Be2Pb2BiSb3 (C2)

Be2Pb2BiSb3 was built from BeSiSb2 (I-42d) by replacing 25% of the Sb by Bi in an ordered pattern, then replacing Si by Pb.

Structure relaxed by r2SCAN in our DFT code. Relaxed separately: PBEsol (our DFT code) and the machine-learned potential MACE-MPA-0.

Computing times, on virtual CPUs of a shared AMD EPYC server
Method | k-points | One run
r2SCAN (our DFT code) | 8×8×8 | 3.6 min on 2 CPUs
r2SCAN (VASP) | 8×8×8 | not given
PBEsol (our DFT code) | 8×8×8 | 4.1 min on 1 CPU
TM (VASP) | 8×8×8 | not given
SCAN (VASP) | 8×8×8 | not given
HISS (our DFT code) | 5×5×5 | 1.9 min on 4 CPUs
HSE06 (our DFT code) | 8×8×8 | 1.9 min on 16 CPUs
MACE-MPA-0 | n/a | under 1 s on 1 CPU
One run is the wall time to compute the 8-atom cell from scratch, at fixed geometry with those k-points, plus any analysis of its bands, orbitals and charges, which differs between methods.

The density of states is a broadened average over interpolated bands, and can be 20% or more from the value at the Fermi level itself.

Formation energy (eV/atom): r2SCAN gives 0.089, PBEsol gives 0.185, MACE-MPA-0 gives 0.152
Volume per atom (Å³): r2SCAN gives 30.00, PBEsol gives 29.28, MACE-MPA-0 gives 30.12
Bulk modulus (GPa): MACE-MPA-0 gives 49
Density of states at E_F (states/eV per atom): r2SCAN gives 0.11, PBEsol gives 0.17

It has no band gap in r2SCAN, and the states at the Fermi level are mainly Sb p and Bi p. It has none in HSE06 either.

At 0 K, MACE-MPA-0 finds no imaginary vibration in a supercell of 64 atoms. In r2SCAN it is unstable against its elements.

The crystal is monoclinic (C2). Its primitive cell in extended XYZ format, in Å:
8
Lattice="-3.0943 3.0999 6.2487 3.0997 -3.0999 6.2513 3.0943 3.0999 -6.2487" pbc="T T T"
Be -0.078 3.129 3.059
Be 0.079 0.03 0.066
Pb 3.095 -0.025 3.143
Pb 3.101 3.075 -0.016
Bi 1.551 2.014 4.688
Sb 1.923 -1.579 7.816
Sb 1.548 1.134 -1.562
Sb 1.178 4.621 1.561